Relaxed structures: KNaPb2Br6

A uniaxial stress strained KNaPb2Br6 along [1-100]. Positive strain is tensile. The atoms and the rest of the lattice relaxed, so that the only stress is the imposed one.

KNaPb2Br6 (R3), relaxed in BEEF-vdW (VASP):
{"group": "R3", "cell": {"a": 7.891, "c": 21.098}, "sites": [["Br", "9b", 0.0172, 0.3495, 0.5542], ["Br", "9b", 0.0264, 0.6348, 0.0578], ["K", "3a", 0, 0, 0.9981], ["Na", "3a", 0, 0, 0.488], ["Pb", "3a", 0, 0, 0.2905], ["Pb", "3a", 0, 0, 0.7968]]}

KNaPb2Br6 (R3), +0.8% uniaxial strain along [1-100], relaxed in r2SCAN (our DFT code):
10
Lattice="-2.2578 3.8828 -6.8392 4.5419 -0.0005 -6.8483 -2.2578 -3.8837 -6.8398" pbc="T T T"
Pb 0.015 0 -14.558
Br -1.817 -1.319 -12.528
Br 2.088 -0.909 -12.528
Br -0.222 2.254 -12.52
Na 0.019 0.002 -10.474
Br -0.143 -2.687 -9.152
Br 2.435 1.21 -9.153
Br -2.263 1.452 -9.155
K -2.251 3.875 -6.836
Pb 0.003 -0.003 -4.169

KNaPb2Br6 (R3), +0.8% uniaxial strain along [1-100], relaxed in PBEsol (our DFT code):
10
Lattice="-2.2447 3.8602 -6.7469 4.5164 0 -6.7559 -2.2448 -3.8602 -6.7469" pbc="T T T"
K 0.034 -0.007 -20.215
Pb 0.015 0.002 -14.368
Br -1.786 -1.316 -12.367
Br 2.072 -0.881 -12.368
Br -0.235 2.226 -12.361
Na 0.019 0.003 -10.312
Br -0.152 -2.701 -9.031
Br 2.453 1.208 -9.032
Br -2.271 1.467 -9.033
Pb 0.002 -0.002 -4.119

KNaPb2Br6 (R3), +0.8% uniaxial strain along [1-100], relaxed in BEEF-vdW (VASP):
10
Lattice="-2.2878 3.9313 -7.009 4.6005 -0.0025 -7.0188 -2.2873 -3.9354 -7.0115" pbc="T T T"
Pb 0.013 -0.006 -14.931
Br -1.87 -1.332 -12.815
Br 2.123 -0.953 -12.812
Br -0.205 2.299 -12.805
Na 0.015 0 -10.77
Br -0.115 -2.693 -9.38
Br 2.425 1.234 -9.381
Br -2.28 1.431 -9.38
Pb 0.004 -0.006 -4.278
K 0.007 -0.006 -0.031

KNaPb2Br6 (R3), +0.8% uniaxial strain along [1-100], relaxed in r2SCAN+rVV10 (our DFT code):
10
Lattice="-2.2386 3.8504 -6.754 4.5068 -0.0002 -6.764 -2.2384 -3.8506 -6.7541" pbc="T T T"
Pb 0.017 0.003 -14.4
Br -1.812 -1.298 -12.373
Br 2.071 -0.917 -12.373
Br -0.203 2.243 -12.365
Na 0.021 0.003 -10.354
Br -0.151 -2.626 -9.023
Br 2.39 1.173 -9.025
Br -2.206 1.429 -9.027
K -2.231 3.842 -6.753
Pb 0.002 -0.003 -4.12

KNaPb2Br6 (R3), +1.6% uniaxial strain along [1-100], relaxed in r2SCAN (our DFT code):
10
Lattice="-2.2665 3.8698 -6.8134 4.5873 -0.001 -6.8323 -2.2662 -3.8711 -6.8143" pbc="T T T"
Pb 0.031 0.001 -14.512
Br -1.805 -1.309 -12.492
Br 2.111 -0.899 -12.491
Br -0.205 2.26 -12.475
Na 0.039 0.005 -10.433
Br -0.144 -2.687 -9.122
Br 2.476 1.202 -9.125
Br -2.271 1.438 -9.127
K -2.253 3.855 -6.801
Pb 0.007 -0.006 -4.158

KNaPb2Br6 (R3), +1.6% uniaxial strain along [1-100], relaxed in PBEsol (our DFT code):
10
Lattice="-2.2534 3.8477 -6.7205 4.5614 0.0001 -6.7387 -2.2534 -3.8473 -6.7203" pbc="T T T"
K 0.068 -0.014 -20.136
Pb 0.031 0.005 -14.322
Br -1.776 -1.305 -12.327
Br 2.095 -0.87 -12.33
Br -0.217 2.233 -12.315
Na 0.039 0.006 -10.269
Br -0.152 -2.701 -9
Br 2.494 1.2 -9.003
Br -2.281 1.453 -9.004
Pb 0.005 -0.004 -4.11

KNaPb2Br6 (R3), +1.6% uniaxial strain along [1-100], relaxed in BEEF-vdW (VASP):
10
Lattice="-2.2993 3.9263 -6.9672 4.6444 -0.0043 -6.9854 -2.2973 -3.9313 -6.9707" pbc="T T T"
Pb 0.025 -0.008 -14.844
Br -1.861 -1.319 -12.753
Br 2.137 -0.95 -12.75
Br -0.189 2.299 -12.734
Na 0.035 0.004 -10.663
Br -0.121 -2.703 -9.337
Br 2.468 1.227 -9.34
Br -2.294 1.43 -9.338
K -2.288 3.913 -6.992
Pb 0.008 -0.011 -4.267

KNaPb2Br6 (R3), +1.6% uniaxial strain along [1-100], relaxed in r2SCAN+rVV10 (our DFT code):
10
Lattice="-2.2459 3.837 -6.7269 4.5532 -0.0002 -6.7477 -2.2455 -3.8368 -6.7269" pbc="T T T"
Pb 0.035 0.006 -14.354
Br -1.796 -1.287 -12.335
Br 2.096 -0.906 -12.335
Br -0.183 2.251 -12.318
Na 0.043 0.007 -10.311
Br -0.151 -2.625 -8.99
Br 2.433 1.164 -8.996
Br -2.213 1.413 -8.999
K -2.231 3.82 -6.716
Pb 0.006 -0.005 -4.111

KNaPb2Br6 (R3), +2.4% uniaxial strain along [1-100], relaxed in r2SCAN (our DFT code):
10
Lattice="-2.2746 3.8564 -6.7881 4.6333 -0.0011 -6.8174 -2.2741 -3.8578 -6.789" pbc="T T T"
Pb 0.049 0.002 -14.468
Br -1.792 -1.299 -12.458
Br 2.134 -0.889 -12.456
Br -0.187 2.267 -12.431
Na 0.059 0.008 -10.394
Br -0.146 -2.686 -9.092
Br 2.516 1.193 -9.098
Br -2.278 1.424 -9.101
K -2.255 3.833 -6.765
Pb 0.013 -0.008 -4.148

KNaPb2Br6 (R3), +2.4% uniaxial strain along [1-100], relaxed in PBEsol (our DFT code):
10
Lattice="-2.2616 3.8351 -6.6954 4.607 0.0009 -6.7231 -2.2613 -3.8328 -6.6941" pbc="T T T"
Pb 0.049 0.01 -14.277
K -4.503 -0.02 -13.337
Br -1.765 -1.292 -12.29
Br 2.12 -0.858 -12.293
Br -0.198 2.241 -12.269
Na 0.059 0.01 -10.229
Br -0.151 -2.699 -8.969
Br 2.534 1.192 -8.976
Br -2.29 1.438 -8.978
Pb 0.008 -0.005 -4.1

KNaPb2Br6 (R3), +2.4% uniaxial strain along [1-100], relaxed in BEEF-vdW (VASP):
10
Lattice="-2.308 3.9115 -6.9428 4.6917 -0.0078 -6.9734 -2.3033 -3.9186 -6.9484" pbc="T T T"
Pb 0.045 -0.015 -14.808
Br -1.846 -1.314 -12.723
Br 2.165 -0.943 -12.716
Br -0.172 2.303 -12.693
Na 0.052 0.009 -10.629
Br -0.116 -2.704 -9.309
Br 2.509 1.217 -9.316
Br -2.301 1.414 -9.311
K -2.29 3.892 -6.957
Pb 0.016 -0.016 -4.261

KNaPb2Br6 (R3), +2.4% uniaxial strain along [1-100], relaxed in r2SCAN+rVV10 (our DFT code):
10
Lattice="-2.2523 3.8232 -6.7006 4.6003 0.0001 -6.733 -2.2518 -3.8222 -6.7001" pbc="T T T"
Pb 0.056 0.011 -14.31
Br -1.779 -1.276 -12.3
Br 2.121 -0.895 -12.298
Br -0.162 2.258 -12.272
Na 0.067 0.011 -10.27
Br -0.152 -2.622 -8.956
Br 2.476 1.155 -8.968
Br -2.218 1.398 -8.971
K -2.231 3.797 -6.679
Pb 0.01 -0.007 -4.101

KNaPb2Br6 (R3), +2.4% uniaxial strain along [1-100], other dimensions held, relaxed in r2SCAN (our DFT code):
10
Lattice="-2.3025 3.8946 -6.8666 4.6051 0 -6.8666 -2.3025 -3.8946 -6.8666" pbc="T T T"
Pb -0.008 0 -14.596
K -4.589 -0.013 -13.714
Br -1.845 -1.316 -12.575
Br 2.095 -0.881 -12.58
Br -0.252 2.27 -12.565
Na 0.012 0.004 -10.501
Br -0.165 -2.74 -9.203
Br 2.489 1.221 -9.18
Br -2.338 1.461 -9.204
Pb -0.004 -0.005 -4.182

KNaPb2Br6 (R3), +2.4% uniaxial strain along [1-100], other dimensions held, relaxed in PBEsol (our DFT code):
10
Lattice="-2.2895 3.8726 -6.7736 4.579 0 -6.7736 -2.2895 -3.8726 -6.7736" pbc="T T T"
Pb -0.008 0.003 -14.405
K -4.563 -0.011 -13.5
Br -1.817 -1.314 -12.409
Br 2.081 -0.854 -12.418
Br -0.264 2.242 -12.403
Na 0.012 0.003 -10.339
Br -0.169 -2.758 -9.083
Br 2.508 1.221 -9.059
Br -2.35 1.474 -9.081
Pb -0.008 -0.004 -4.134

KNaPb2Br6 (R3), +2.4% uniaxial strain along [1-100], other dimensions held, relaxed in BEEF-vdW (VASP):
10
Lattice="-2.3325 3.9453 -7.0343 4.6649 0 -7.0343 -2.3325 -3.9453 -7.0343" pbc="T T T"
Pb -0.01 -0.005 -14.966
Br -1.897 -1.323 -12.862
Br 2.131 -0.925 -12.86
Br -0.229 2.316 -12.843
Na 0.004 0.004 -10.758
Br -0.137 -2.738 -9.426
Br 2.476 1.245 -9.408
Br -2.354 1.446 -9.429
K -2.316 3.934 -7.053
Pb -0.002 -0.009 -4.303

KNaPb2Br6 (R3), +2.4% uniaxial strain along [1-100], other dimensions held, relaxed in r2SCAN+rVV10 (our DFT code):
10
Lattice="-2.2841 3.8635 -6.7819 4.5682 0 -6.7819 -2.2841 -3.8635 -6.7819" pbc="T T T"
Pb -0.009 0.004 -14.44
K -4.551 -0.014 -13.547
Br -1.844 -1.295 -12.419
Br 2.077 -0.891 -12.425
Br -0.234 2.26 -12.411
Na 0.014 0.005 -10.373
Br -0.17 -2.684 -9.077
Br 2.442 1.184 -9.054
Br -2.285 1.436 -9.079
Pb -0.008 -0.005 -4.139
